Relaxed structures: Zn2VO4

In Zn2VO4, one Zn atom in 8 (6-fold site) was replaced by Al or In. All runs used one cell of 28 atoms, in which the atoms and the lattice relaxed.

Zn2VO4 (Imma), spin-polarized, relaxed in r2SCAN:
{"group": "Imma", "cell": {"a": 5.915, "b": 5.964, "c": 8.38}, "sites": [["O", "8h", 0, 0.0114, 0.7765], ["O", "8i", 0.2224, 0.25, 0.0037], ["V", "4a", 0, 0, 0], ["Zn", "4d", 0.25, 0.25, 0.75], ["Zn", "4e", 0, 0.25, 0.367]]}

Zn2VO4 (Imma), spin-polarized, relaxed in PBEsol:
{"group": "Imma", "cell": {"a": 5.745, "b": 5.9, "c": 8.608}, "sites": [["O", "8h", 0, 0.0218, 0.252], ["O", "8i", 0.2396, 0.25, 0.03], ["V", "4c", 0.25, 0.25, 0.25], ["Zn", "4a", 0, 0, 0], ["Zn", "4e", 0, 0.25, 0.615]]}

Zn2VO4 (Imma), spin-polarized, relaxed in HSE06:
{"group": "Imma", "cell": {"a": 5.932, "b": 5.973, "c": 8.382}, "sites": [["O", "8h", 0, 0.0106, 0.7788], ["O", "8i", 0.221, 0.25, 0.0031], ["V", "4a", 0, 0, 0], ["Zn", "4d", 0.25, 0.25, 0.75], ["Zn", "4e", 0, 0.25, 0.3667]]}

Zn2VO4 (Imma), spin-polarized, relaxed in HSE12s:
{"group": "Imma", "cell": {"a": 5.906, "b": 5.946, "c": 8.347}, "sites": [["O", "8h", 0, 0.0108, 0.7791], ["O", "8i", 0.2208, 0.25, 0.0027], ["V", "4a", 0, 0, 0], ["Zn", "4d", 0.25, 0.25, 0.75], ["Zn", "4e", 0, 0.25, 0.3662]]}

Al substituting for Zn (6-fold site) in Zn2VO4 (Imma), 1 in 8, spin-polarized, relaxed in r2SCAN:
{"group": "P2/m", "cell": {"a": 5.91, "b": 5.909, "c": 8.337, "beta": 90.39}, "sites": [["Al", "1d", 0.5, 0, 0], ["O", "2m", 0.0288, 0, 0.7494], ["O", "2m", 0.4867, 0, 0.7692], ["O", "2n", 0.0306, 0.5, 0.7611], ["O", "2n", 0.4717, 0.5, 0.7536], ["O", "4o", 0.2506, 0.2581, 0.5244], ["O", "4o", 0.2692, 0.2243, 0.982], ["V", "4o", 0.251, 0.2487, 0.749], ["Zn", "1a", 0, 0, 0], ["Zn", "1f", 0, 0.5, 0.5], ["Zn", "1h", 0.5, 0.5, 0.5], ["Zn", "2m", 0.252, 0, 0.3764], ["Zn", "2n", 0.2524, 0.5, 0.1136]]}

Al substituting for Zn (6-fold site) in Zn2VO4 (Imma), 1 in 8, spin-polarized, relaxed in PBEsol:
{"group": "P2/m", "cell": {"a": 5.901, "b": 5.744, "c": 8.501, "beta": 90.48}, "sites": [["Al", "1d", 0.5, 0, 0], ["O", "2m", 0.02, 0, 0.7514], ["O", "2m", 0.4915, 0, 0.7697], ["O", "2n", 0.0289, 0.5, 0.759], ["O", "2n", 0.4713, 0.5, 0.7528], ["O", "4o", 0.2516, 0.257, 0.5274], ["O", "4o", 0.2685, 0.2259, 0.9801], ["V", "4o", 0.2508, 0.2432, 0.75], ["Zn", "1a", 0, 0, 0], ["Zn", "1f", 0, 0.5, 0.5], ["Zn", "1h", 0.5, 0.5, 0.5], ["Zn", "2m", 0.2538, 0, 0.3794], ["Zn", "2n", 0.2523, 0.5, 0.1154]]}

Al substituting for Zn (6-fold site) in Zn2VO4 (Imma), 1 in 8, spin-polarized, relaxed in HSE06:
{"group": "P2/m", "cell": {"a": 5.923, "b": 5.927, "c": 8.321, "beta": 90.56}, "sites": [["Al", "1d", 0.5, 0, 0], ["O", "2m", 0.0302, 0, 0.7501], ["O", "2m", 0.4839, 0, 0.7682], ["O", "2n", 0.0338, 0.5, 0.7636], ["O", "2n", 0.4699, 0.5, 0.7537], ["O", "4o", 0.2504, 0.2579, 0.5261], ["O", "4o", 0.2701, 0.2239, 0.9809], ["V", "4o", 0.2504, 0.2495, 0.7492], ["Zn", "1a", 0, 0, 0], ["Zn", "1f", 0, 0.5, 0.5], ["Zn", "1h", 0.5, 0.5, 0.5], ["Zn", "2m", 0.2516, 0, 0.3764], ["Zn", "2n", 0.2541, 0.5, 0.1125]]}

In substituting for Zn (6-fold site) in Zn2VO4 (Imma), 1 in 8, spin-polarized, relaxed in r2SCAN:
{"group": "P2/m", "cell": {"a": 5.971, "b": 5.832, "c": 8.657, "beta": 90.45}, "sites": [["In", "1d", 0.5, 0, 0], ["O", "2m", 0.0258, 0, 0.2524], ["O", "2m", 0.4732, 0, 0.2517], ["O", "2n", 0.012, 0.5, 0.2548], ["O", "2n", 0.4748, 0.5, 0.2487], ["O", "4o", 0.2421, 0.2456, 0.0279], ["O", "4o", 0.2503, 0.2626, 0.4742], ["V", "4o", 0.2429, 0.2595, 0.2557], ["Zn", "1a", 0, 0, 0], ["Zn", "1f", 0, 0.5, 0.5], ["Zn", "1h", 0.5, 0.5, 0.5], ["Zn", "2m", 0.2509, 0, 0.6155], ["Zn", "2n", 0.2507, 0.5, 0.8825]]}

In substituting for Zn (6-fold site) in Zn2VO4 (Imma), 1 in 8, spin-polarized, relaxed in PBEsol:
{"group": "P2/m", "cell": {"a": 5.97, "b": 5.78, "c": 8.667, "beta": 90.44}, "sites": [["In", "1d", 0.5, 0, 0], ["O", "2m", 0.0268, 0, 0.2533], ["O", "2m", 0.4709, 0, 0.2526], ["O", "2n", 0.0114, 0.5, 0.2531], ["O", "2n", 0.4769, 0.5, 0.2488], ["O", "4o", 0.2412, 0.2463, 0.0291], ["O", "4o", 0.2503, 0.2624, 0.4737], ["V", "4o", 0.2427, 0.2621, 0.2559], ["Zn", "1a", 0, 0, 0], ["Zn", "1f", 0, 0.5, 0.5], ["Zn", "1h", 0.5, 0.5, 0.5], ["Zn", "2m", 0.2502, 0, 0.617], ["Zn", "2n", 0.2522, 0.5, 0.8823]]}

In substituting for Zn (6-fold site) in Zn2VO4 (Imma), 1 in 8, spin-polarized, relaxed in HSE06:
{"group": "P2/m", "cell": {"a": 5.968, "b": 5.85, "c": 8.68, "beta": 90.51}, "sites": [["In", "1d", 0.5, 0, 0], ["O", "2m", 0.0247, 0, 0.2526], ["O", "2m", 0.474, 0, 0.2513], ["O", "2n", 0.0199, 0.5, 0.2535], ["O", "2n", 0.4682, 0.5, 0.2483], ["O", "4o", 0.2438, 0.2436, 0.028], ["O", "4o", 0.2502, 0.2608, 0.4729], ["V", "4o", 0.2437, 0.2529, 0.2558], ["Zn", "1a", 0, 0, 0], ["Zn", "1f", 0, 0.5, 0.5], ["Zn", "1h", 0.5, 0.5, 0.5], ["Zn", "2m", 0.2509, 0, 0.6128], ["Zn", "2n", 0.2494, 0.5, 0.8835]]}

In substituting for Zn (6-fold site) in Zn2VO4 (Imma), 1 in 8, spin-polarized, relaxed in HSE12s:
{"group": "P2/m", "cell": {"a": 5.944, "b": 5.825, "c": 8.641, "beta": 90.5}, "sites": [["In", "1d", 0.5, 0, 0], ["O", "2m", 0.0249, 0, 0.252], ["O", "2m", 0.4733, 0, 0.2512], ["O", "2n", 0.0207, 0.5, 0.2532], ["O", "2n", 0.4679, 0.5, 0.2486], ["O", "4o", 0.2442, 0.2432, 0.0278], ["O", "4o", 0.25, 0.2611, 0.4728], ["V", "4o", 0.2438, 0.2528, 0.2555], ["Zn", "1a", 0, 0, 0], ["Zn", "1f", 0, 0.5, 0.5], ["Zn", "1h", 0.5, 0.5, 0.5], ["Zn", "2m", 0.2505, 0, 0.6123], ["Zn", "2n", 0.2495, 0.5, 0.8834]]}
